Relaxed structures: Li2MnCoAs2

In Li2MnCoAs2, one Li atom in 8 was replaced by Zn, Ga or Cd. All runs used one cell of 24 atoms, in which the atoms and the lattice relaxed.

Zn substituting for Li in Li2MnCoAs2 (P-4m2), 1 in 8, spin-polarized, relaxed in PBE (VASP) (doubtful):
24
Lattice="0 7.6322 0 -7.637 0 0 3.8185 3.8161 6.1541" pbc="T T T"
Mn 0 3.812 0.042
Mn 0 7.636 0.042
Co -5.744 1.908 0.066
Co -1.893 1.908 0.066
As -5.694 3.874 1.457
As -1.943 3.874 1.457
As -5.694 7.574 1.457
As -1.943 7.574 1.457
Li -3.819 1.908 2.049
Zn 0 1.908 1.976
Li -3.819 5.724 2.084
Li 0 5.724 2.075
Li -1.943 3.856 4.106
Li 1.943 3.856 4.106
Li -1.943 7.592 4.106
Li 1.943 7.592 4.106
As 0 9.54 4.569
As -3.819 5.724 4.724
As -3.819 9.54 4.731
As 0 5.724 4.763
Mn 0 7.678 6.112
Co -1.872 9.54 6.092
Co 1.872 9.54 6.092
Mn 0 11.402 6.112

Ga substituting for Li in Li2MnCoAs2 (P-4m2), 1 in 8, spin-polarized, relaxed in PBE (VASP) (doubtful):
24
Lattice="0 7.6526 0 -7.6752 0 0 3.8376 3.8263 6.1443" pbc="T T T"
Co -5.757 1.913 0.081
Co -1.918 1.913 0.081
Mn 0 3.828 0.074
Mn 0 7.651 0.074
As -5.696 3.91 1.453
As -1.979 3.91 1.453
As -5.696 7.569 1.453
As -1.979 7.569 1.453
Ga 0 1.913 1.889
Li -3.838 1.913 2.055
Li -3.838 5.739 2.09
Li 0 5.739 2.079
Li -1.971 3.886 4.106
Li 1.971 3.886 4.106
Li -1.971 7.593 4.106
Li 1.971 7.593 4.106
As 0 9.566 4.558
As -3.838 5.739 4.742
As 0 5.739 4.733
As -3.838 9.566 4.735
Mn 0 7.695 6.084
Co -1.877 9.566 6.067
Co 1.877 9.566 6.067
Mn 0 11.437 6.084

Cd substituting for Li in Li2MnCoAs2 (P-4m2), 1 in 8, spin-polarized, relaxed in PBE (VASP) (doubtful):
24
Lattice="0 7.6835 0 -7.6761 0 0 3.8381 3.8417 6.2694" pbc="T T T"
Co -5.767 1.921 0.034
Co -1.91 1.921 0.034
Mn 0 3.848 0.008
Mn 0 7.677 0.008
As -5.711 3.91 1.448
As -1.965 3.91 1.448
As -5.711 7.615 1.448
As -1.965 7.615 1.448
Li -3.838 1.921 2.081
Li -3.838 5.763 2.115
Li 0 5.763 2.099
Cd 0 1.921 2.154
Li -1.946 3.879 4.176
Li 1.946 3.879 4.176
Li -1.946 7.646 4.176
Li 1.946 7.646 4.176
As -3.838 5.763 4.815
As 0 5.763 4.843
As -3.838 9.604 4.802
As 0 9.604 4.817
Mn 0 3.835 6.244
Mn 0 7.69 6.244
Co -1.916 9.604 6.22
Co 1.916 9.604 6.22
